Relaxed structures: Cu2GeS3

In Cu2GeS3, one Cu atom in 10 was replaced by Zn or Cd. All runs used one cell of 30 atoms, in which the atoms and the lattice relaxed.

Zn substituting for Cu in Cu2GeS3 (Imm2), 1 in 10, relaxed in r2SCAN:
30
Lattice="5.7788 -5.5483 -2.6042 -5.7784 -5.5489 2.606 -7.7037 0.0011 -5.2081" pbc="T T T"
S -3.859 -5.583 -6.611
Cu -3.851 -7.408 -5.187
Zn -3.852 -3.672 -5.18
S -9.628 -7.365 -3.983
S -5.78 -7.411 -3.974
S -1.928 -7.414 -3.966
S -9.626 -3.693 -3.964
S -5.811 -3.703 -3.93
S -1.891 -3.696 -3.931
Ge -5.765 -5.595 -2.698
Ge -1.935 -5.589 -2.706
Ge -9.624 -5.513 -2.691
Ge 1.887 -5.542 -2.749
Cu -5.768 -9.247 -2.613
Cu -1.926 -9.246 -2.584
Cu -5.775 -1.836 -2.571
Cu -1.925 -1.824 -2.576
S -3.857 -9.238 -1.367
S 0.002 -9.236 -1.366
S -11.561 -5.556 -1.367
S -7.687 -5.544 -1.365
S -3.84 -5.548 -1.355
S -0.016 -5.542 -1.372
S -3.849 -1.855 -1.354
S 0.002 -1.852 -1.355
Cu -3.868 -7.41 0.004
Cu 0.012 -7.4 -0.006
Cu -3.849 -3.691 0.024
Cu -0.012 -3.694 0.003
Ge -5.747 -5.539 2.463

Zn substituting for Cu in Cu2GeS3 (Imm2), 1 in 10, relaxed in PBEsol:
30
Lattice="5.7524 -5.5146 -2.5798 -5.7521 -5.5156 2.5823 -7.6686 0.0013 -5.16" pbc="T T T"
S -3.839 -5.557 -6.532
Cu -7.657 -7.353 -5.162
Cu -3.833 -7.36 -5.134
Zn -3.834 -3.649 -5.13
S -5.753 -7.39 -3.954
S -9.585 -7.331 -3.969
S -1.918 -7.392 -3.945
S -5.793 -3.66 -3.902
S -1.873 -3.652 -3.903
S -9.584 -3.646 -3.943
Ge -5.741 -5.563 -2.671
Ge -1.926 -5.557 -2.677
Ge -9.58 -5.477 -2.665
Ge 1.879 -5.507 -2.722
Cu -5.741 -9.194 -2.586
Cu -1.917 -9.19 -2.559
Cu -1.917 -1.815 -2.551
Cu -5.747 -1.826 -2.545
S -3.838 -9.159 -1.371
S 0.002 -9.157 -1.37
S -3.831 -1.866 -1.357
S 0.001 -1.863 -1.359
S -11.507 -5.525 -1.328
S -7.655 -5.511 -1.325
S -3.827 -5.513 -1.315
S -0.014 -5.508 -1.333
Cu -3.852 -7.363 0.007
Cu -3.832 -3.67 0.025
Cu -0.013 -3.673 0.005
Ge -5.72 -5.505 2.44

Zn substituting for Cu in Cu2GeS3 (Imm2), 1 in 10, relaxed in HSE06:
30
Lattice="5.7669 -5.5826 -2.6457 -5.7665 -5.5824 2.6457 -7.6884 0.0002 -5.2905" pbc="T T T"
S -3.852 -5.607 -6.748
Cu -3.843 -7.456 -5.271
Zn -3.844 -3.703 -5.264
S -9.61 -7.399 -4.012
S -5.768 -7.432 -4.013
S -1.924 -7.438 -4.006
S -9.604 -3.744 -4.003
S -5.786 -3.746 -3.975
S -1.899 -3.74 -3.976
Ge -5.751 -5.626 -2.756
Ge -1.931 -5.623 -2.766
Ge 1.883 -5.577 -2.803
Cu -5.758 -9.307 -2.655
Ge -9.604 -5.552 -2.746
Cu -1.925 -9.308 -2.622
Cu -5.76 -1.84 -2.61
Cu -1.922 -1.825 -2.616
S -3.854 -9.316 -1.362
S 0 -9.316 -1.361
S -11.537 -5.589 -1.432
S -7.673 -5.577 -1.434
S -3.831 -5.583 -1.423
S -0.016 -5.577 -1.439
S -3.84 -1.846 -1.347
S 0 -1.842 -1.349
Cu -3.862 -7.45 0.006
Cu 0.011 -7.443 -0.006
Cu -3.842 -3.719 0.028
Cu -0.009 -3.721 0.004
Ge -5.737 -5.573 2.491

Zn substituting for Cu in Cu2GeS3 (Imm2), 1 in 10, relaxed in HSEsol:
30
Lattice="5.7121 -5.5151 -2.6028 -5.7116 -5.515 2.6035 -7.6152 0.0006 -5.2053" pbc="T T T"
S -3.816 -5.542 -6.629
Cu -3.807 -7.358 -5.187
Zn -3.807 -3.657 -5.178
S -5.713 -7.354 -3.956
S -1.905 -7.359 -3.951
S -9.518 -7.313 -3.961
S -9.514 -3.684 -3.947
S -5.737 -3.691 -3.915
S -1.875 -3.685 -3.917
Ge 1.865 -5.51 -2.755
Ge -5.699 -5.559 -2.706
Ge -1.912 -5.556 -2.715
Ge -9.513 -5.481 -2.699
Cu -5.703 -9.197 -2.61
Cu -1.906 -9.197 -2.582
Cu -5.705 -1.818 -2.571
Cu -1.904 -1.807 -2.576
S -11.424 -5.521 -1.394
S -7.603 -5.51 -1.393
S -3.798 -5.515 -1.384
S -0.013 -5.509 -1.399
S -3.815 -9.193 -1.348
S 0 -9.192 -1.349
S -3.804 -1.836 -1.335
S -0.001 -1.832 -1.338
Cu -3.824 -7.358 0.007
Cu 0.011 -7.35 -0.004
Cu -3.805 -3.677 0.025
Cu -0.008 -3.679 0.004
Ge -5.681 -5.506 2.453

Cd substituting for Cu in Cu2GeS3 (Imm2), 1 in 10, relaxed in r2SCAN:
30
Lattice="5.8131 -5.5774 -2.621 -5.8127 -5.5791 2.6251 -7.7484 0.0021 -5.2417" pbc="T T T"
S -3.854 -5.715 -6.724
Cu -7.686 -7.443 -5.259
Cu -3.873 -7.455 -5.172
Cd -3.878 -3.662 -5.179
S -9.681 -7.281 -4.121
S -5.81 -7.451 -3.971
S -1.945 -7.435 -3.963
S -9.721 -3.673 -3.988
S -6.005 -3.726 -3.867
S -1.75 -3.731 -3.871
Ge 1.926 -5.586 -2.793
Ge -5.856 -5.63 -2.681
Ge -1.916 -5.625 -2.662
Ge -9.696 -5.508 -2.748
Cu -5.734 -9.317 -2.639
Cu -1.917 -9.301 -2.619
Cu -5.835 -1.821 -2.562
Cu -1.935 -1.841 -2.559
S -3.834 -9.294 -1.372
S 0 -9.293 -1.368
S -11.619 -5.594 -1.385
S -7.789 -5.598 -1.359
S -3.906 -5.555 -1.383
S 0.049 -5.583 -1.377
S -3.887 -1.876 -1.381
S 0.022 -1.871 -1.38
Cu -3.914 -7.435 -0.045
Cu -3.895 -3.708 0.011
Cu -0.078 -3.721 -0.026
Ge -5.765 -5.588 2.454

Cd substituting for Cu in Cu2GeS3 (Imm2), 1 in 10, relaxed in PBEsol:
30
Lattice="5.7848 -5.5424 -2.596 -5.7844 -5.5436 2.599 -7.7108 0.0016 -5.1908" pbc="T T T"
S -3.842 -5.688 -6.641
Cu -7.653 -7.394 -5.205
Cu -3.854 -7.407 -5.124
Cd -3.86 -3.644 -5.128
S -9.634 -7.253 -4.1
S -5.78 -7.428 -3.952
S -9.674 -3.632 -3.964
S -1.936 -7.411 -3.943
S -5.983 -3.681 -3.843
S -1.736 -3.684 -3.845
Ge 1.911 -5.549 -2.767
Ge -5.822 -5.597 -2.658
Ge -9.645 -5.475 -2.713
Cu -5.706 -9.26 -2.612
Cu -1.906 -9.244 -2.593
Ge -1.911 -5.59 -2.64
Cu -5.805 -1.811 -2.538
Cu -1.926 -1.827 -2.532
S -3.814 -9.211 -1.378
S 0 -9.21 -1.371
S -3.869 -1.887 -1.383
S 0.02 -1.88 -1.381
S -11.562 -5.56 -1.343
S -7.74 -5.562 -1.317
S -3.883 -5.519 -1.341
S 0.039 -5.546 -1.34
Cu -3.893 -7.386 -0.039
Cu -3.875 -3.685 0.016
Cu -0.08 -3.698 -0.024
Ge -5.737 -5.55 2.434

Cd substituting for Cu in Cu2GeS3 (Imm2), 1 in 10, relaxed in HSE06:
30
Lattice="5.7947 -5.6095 -2.6631 -5.7947 -5.61 2.6639 -7.7254 0.0003 -5.3253" pbc="T T T"
S -3.846 -5.731 -6.861
Cu -7.662 -7.485 -5.343
Cu -3.863 -7.493 -5.255
Cd -3.865 -3.695 -5.284
S -9.653 -7.314 -4.148
S -5.795 -7.467 -4.007
S -1.938 -7.457 -4.001
S -9.681 -3.716 -4.022
S -5.956 -3.767 -3.918
S -1.776 -3.771 -3.917
Ge 1.914 -5.621 -2.847
Ge -9.667 -5.541 -2.802
Cu -5.731 -9.374 -2.68
Cu -1.916 -9.362 -2.656
Ge -5.83 -5.658 -2.739
Ge -1.913 -5.657 -2.728
Cu -5.816 -1.827 -2.604
Cu -1.932 -1.841 -2.598
S -11.588 -5.624 -1.459
S -3.833 -9.375 -1.369
S 0 -9.373 -1.365
S -7.767 -5.627 -1.434
S -3.881 -5.591 -1.447
S 0.044 -5.618 -1.444
S -3.877 -1.864 -1.374
S 0.02 -1.862 -1.377
Cu -3.902 -7.475 -0.045
Cu -3.875 -3.734 0.017
Cu -0.064 -3.749 -0.022
Ge -5.75 -5.621 2.477

Cd substituting for Cu in Cu2GeS3 (Imm2), 1 in 10, relaxed in HSEsol:
30
Lattice="5.7408 -5.5437 -2.62 -5.7409 -5.5442 2.6207 -7.6536 0.0001 -5.239" pbc="T T T"
S -3.811 -5.668 -6.738
Cu -7.591 -7.397 -5.254
Cu -3.826 -7.396 -5.174
Cd -3.83 -3.648 -5.192
S -9.563 -7.233 -4.097
S -5.739 -7.392 -3.951
S -9.593 -3.659 -3.967
S -1.92 -7.381 -3.946
S -5.91 -3.712 -3.859
S -1.751 -3.717 -3.858
Ge 1.896 -5.555 -2.798
Ge -9.577 -5.474 -2.753
Ge -5.778 -5.594 -2.689
Ge -1.895 -5.592 -2.675
Cu -5.678 -9.268 -2.637
Cu -1.897 -9.256 -2.618
Cu -5.762 -1.805 -2.566
Cu -1.916 -1.821 -2.559
S -3.795 -9.253 -1.357
S -0.001 -9.251 -1.353
S -11.48 -5.559 -1.418
S -7.699 -5.563 -1.392
S 0.047 -5.553 -1.402
S -3.846 -5.524 -1.408
S -3.842 -1.855 -1.361
S 0.019 -1.851 -1.365
Cu -3.865 -7.386 -0.044
Cu -3.84 -3.693 0.015
Cu -0.066 -3.707 -0.025
Ge -5.695 -5.555 2.441
